Relaxed structures: ZrZnInAl

In ZrZnInAl, every Zn atom was replaced by Cu, Ga or Ag. Each began in the structure of ZrZnInAl, and the atoms and the lattice relaxed within its symmetry.

ZrZnInAl (Pmmm), relaxed in optB88-vdW (VASP):
{"group": "Pmmm", "cell": {"a": 4.159, "b": 4.195, "c": 4.282}, "sites": [["Al", "1f", 0.5, 0.5, 0], ["In", "1g", 0, 0.5, 0.5], ["Zn", "1d", 0.5, 0, 0.5], ["Zr", "1a", 0, 0, 0]]}

ZrZnInAl (Pmmm), relaxed in r2SCAN+SOC (our DFT code):
{"group": "Pmmm", "cell": {"a": 4.131, "b": 4.17, "c": 4.256}, "sites": [["Al", "1f", 0.5, 0.5, 0], ["In", "1g", 0, 0.5, 0.5], ["Zn", "1d", 0.5, 0, 0.5], ["Zr", "1a", 0, 0, 0]]}

ZrCuInAl (Pmmm), relaxed in PBEsol (our DFT code):
{"group": "Pmmm", "cell": {"a": 4.043, "b": 4.065, "c": 4.238}, "sites": [["Al", "1f", 0.5, 0.5, 0], ["Cu", "1d", 0.5, 0, 0.5], ["In", "1g", 0, 0.5, 0.5], ["Zr", "1a", 0, 0, 0]]}

ZrCuInAl (Pmmm), relaxed in r2SCAN+SOC (our DFT code):
{"group": "Pmmm", "cell": {"a": 4.063, "b": 4.094, "c": 4.274}, "sites": [["Al", "1f", 0.5, 0.5, 0], ["Cu", "1d", 0.5, 0, 0.5], ["In", "1g", 0, 0.5, 0.5], ["Zr", "1a", 0, 0, 0]]}

ZrCuInAl (Pmmm), relaxed in HSE12s (our DFT code):
{"group": "Pmmm", "cell": {"a": 4.081, "b": 4.106, "c": 4.305}, "sites": [["Al", "1f", 0.5, 0.5, 0], ["Cu", "1d", 0.5, 0, 0.5], ["In", "1g", 0, 0.5, 0.5], ["Zr", "1a", 0, 0, 0]]}

ZrCuInAl (Pmmm), relaxed in HSE06 (our DFT code):
{"group": "Pmmm", "cell": {"a": 4.073, "b": 4.102, "c": 4.295}, "sites": [["Al", "1f", 0.5, 0.5, 0], ["Cu", "1d", 0.5, 0, 0.5], ["In", "1g", 0, 0.5, 0.5], ["Zr", "1a", 0, 0, 0]]}

ZrCuInAl (Pmmm), relaxed in LDA (CP2K):
{"group": "Pmmm", "cell": {"a": 4.008, "b": 4.029, "c": 4.202}, "sites": [["Al", "1f", 0.5, 0.5, 0], ["Cu", "1d", 0.5, 0, 0.5], ["In", "1g", 0, 0.5, 0.5], ["Zr", "1a", 0, 0, 0]]}

ZrGaInAl (Pmmm), relaxed in PBEsol (our DFT code):
{"group": "Pmmm", "cell": {"a": 4.04, "b": 4.105, "c": 4.479}, "sites": [["Al", "1d", 0.5, 0, 0.5], ["Ga", "1f", 0.5, 0.5, 0], ["In", "1g", 0, 0.5, 0.5], ["Zr", "1a", 0, 0, 0]]}

ZrGaInAl (Pmmm), relaxed in r2SCAN+SOC (our DFT code):
{"group": "Pmmm", "cell": {"a": 4.063, "b": 4.137, "c": 4.504}, "sites": [["Al", "1d", 0.5, 0, 0.5], ["Ga", "1f", 0.5, 0.5, 0], ["In", "1g", 0, 0.5, 0.5], ["Zr", "1a", 0, 0, 0]]}

ZrGaInAl (Pmmm), relaxed in HSE12s (our DFT code):
{"group": "Pmmm", "cell": {"a": 4.124, "b": 4.207, "c": 4.357}, "sites": [["Al", "1d", 0.5, 0, 0.5], ["Ga", "1f", 0.5, 0.5, 0], ["In", "1g", 0, 0.5, 0.5], ["Zr", "1a", 0, 0, 0]]}

ZrGaInAl (Pmmm), relaxed in HSE06 (our DFT code):
{"group": "Pmmm", "cell": {"a": 4.122, "b": 4.196, "c": 4.367}, "sites": [["Al", "1d", 0.5, 0, 0.5], ["Ga", "1f", 0.5, 0.5, 0], ["In", "1g", 0, 0.5, 0.5], ["Zr", "1a", 0, 0, 0]]}

ZrGaInAl (Pmmm), relaxed in LDA (CP2K):
{"group": "Pmmm", "cell": {"a": 4.004, "b": 4.067, "c": 4.444}, "sites": [["Al", "1d", 0.5, 0, 0.5], ["Ga", "1f", 0.5, 0.5, 0], ["In", "1g", 0, 0.5, 0.5], ["Zr", "1a", 0, 0, 0]]}

ZrAgInAl (Pmmm), relaxed in PBEsol (our DFT code):
{"group": "Pmmm", "cell": {"a": 4.088, "b": 4.207, "c": 4.362}, "sites": [["Ag", "1g", 0, 0.5, 0.5], ["Al", "1f", 0.5, 0.5, 0], ["In", "1d", 0.5, 0, 0.5], ["Zr", "1a", 0, 0, 0]]}

ZrAgInAl (Pmmm), relaxed in optB88-vdW (VASP):
{"group": "Pmmm", "cell": {"a": 4.137, "b": 4.256, "c": 4.433}, "sites": [["Ag", "1g", 0, 0.5, 0.5], ["Al", "1f", 0.5, 0.5, 0], ["In", "1d", 0.5, 0, 0.5], ["Zr", "1a", 0, 0, 0]]}

ZrAgInAl (Pmmm), relaxed in r2SCAN+SOC (our DFT code):
{"group": "Pmmm", "cell": {"a": 4.121, "b": 4.227, "c": 4.409}, "sites": [["Ag", "1g", 0, 0.5, 0.5], ["Al", "1f", 0.5, 0.5, 0], ["In", "1d", 0.5, 0, 0.5], ["Zr", "1a", 0, 0, 0]]}

ZrAgInAl (Pmmm), relaxed in MS-B86bl (VASP):
{"group": "Pmmm", "cell": {"a": 4.128, "b": 4.243, "c": 4.388}, "sites": [["Ag", "1g", 0, 0.5, 0.5], ["Al", "1f", 0.5, 0.5, 0], ["In", "1d", 0.5, 0, 0.5], ["Zr", "1a", 0, 0, 0]]}

ZrAgInAl (Pmmm), relaxed in HSE12s (our DFT code):
{"group": "Pmmm", "cell": {"a": 4.144, "b": 4.223, "c": 4.422}, "sites": [["Ag", "1g", 0, 0.5, 0.5], ["Al", "1f", 0.5, 0.5, 0], ["In", "1d", 0.5, 0, 0.5], ["Zr", "1a", 0, 0, 0]]}

ZrAgInAl (Pmmm), relaxed in HSE06 (our DFT code):
{"group": "Pmmm", "cell": {"a": 4.141, "b": 4.221, "c": 4.415}, "sites": [["Ag", "1g", 0, 0.5, 0.5], ["Al", "1f", 0.5, 0.5, 0], ["In", "1d", 0.5, 0, 0.5], ["Zr", "1a", 0, 0, 0]]}

ZrAgInAl (Pmmm), relaxed in LDA (CP2K):
{"group": "Pmmm", "cell": {"a": 4.057, "b": 4.173, "c": 4.322}, "sites": [["Ag", "1g", 0, 0.5, 0.5], ["Al", "1f", 0.5, 0.5, 0], ["In", "1d", 0.5, 0, 0.5], ["Zr", "1a", 0, 0, 0]]}

ZrAgInAl (Pmmm), held on the lattice of ZrZnInAl, relaxed in r2SCAN (our DFT code):
{"group": "Pmmm", "cell": {"a": 4.131, "b": 4.171, "c": 4.257}, "sites": [["Ag", "1d", 0.5, 0, 0.5], ["Al", "1f", 0.5, 0.5, 0], ["In", "1g", 0, 0.5, 0.5], ["Zr", "1a", 0, 0, 0]]}

ZrAgInAl (Pmmm), held on the lattice of ZrZnInAl, relaxed in PBEsol (our DFT code):
{"group": "Pmmm", "cell": {"a": 4.107, "b": 4.142, "c": 4.224}, "sites": [["Ag", "1d", 0.5, 0, 0.5], ["Al", "1f", 0.5, 0.5, 0], ["In", "1g", 0, 0.5, 0.5], ["Zr", "1a", 0, 0, 0]]}

ZrAgInAl (Pmmm), held on the lattice of ZrZnInAl, relaxed in r2SCAN+SOC (our DFT code):
{"group": "Pmmm", "cell": {"a": 4.131, "b": 4.17, "c": 4.256}, "sites": [["Ag", "1d", 0.5, 0, 0.5], ["Al", "1f", 0.5, 0.5, 0], ["In", "1g", 0, 0.5, 0.5], ["Zr", "1a", 0, 0, 0]]}

ZrAgInAl (Pmmm), held on the lattice of ZrZnInAl, relaxed in HSE12s (our DFT code):
{"group": "Pmmm", "cell": {"a": 4.14, "b": 4.164, "c": 4.292}, "sites": [["Ag", "1d", 0.5, 0, 0.5], ["Al", "1f", 0.5, 0.5, 0], ["In", "1g", 0, 0.5, 0.5], ["Zr", "1a", 0, 0, 0]]}

ZrAgInAl (Pmmm), held on the lattice of ZrZnInAl, relaxed in HSE06 (our DFT code):
{"group": "Pmmm", "cell": {"a": 4.137, "b": 4.16, "c": 4.285}, "sites": [["Ag", "1d", 0.5, 0, 0.5], ["Al", "1f", 0.5, 0.5, 0], ["In", "1g", 0, 0.5, 0.5], ["Zr", "1a", 0, 0, 0]]}

ZrAgInAl (Pmmm), held on the lattice of ZrZnInAl, relaxed in LDA (CP2K):
{"group": "Pmmm", "cell": {"a": 4.066, "b": 4.104, "c": 4.186}, "sites": [["Ag", "1d", 0.5, 0, 0.5], ["Al", "1f", 0.5, 0.5, 0], ["In", "1g", 0, 0.5, 0.5], ["Zr", "1a", 0, 0, 0]]}
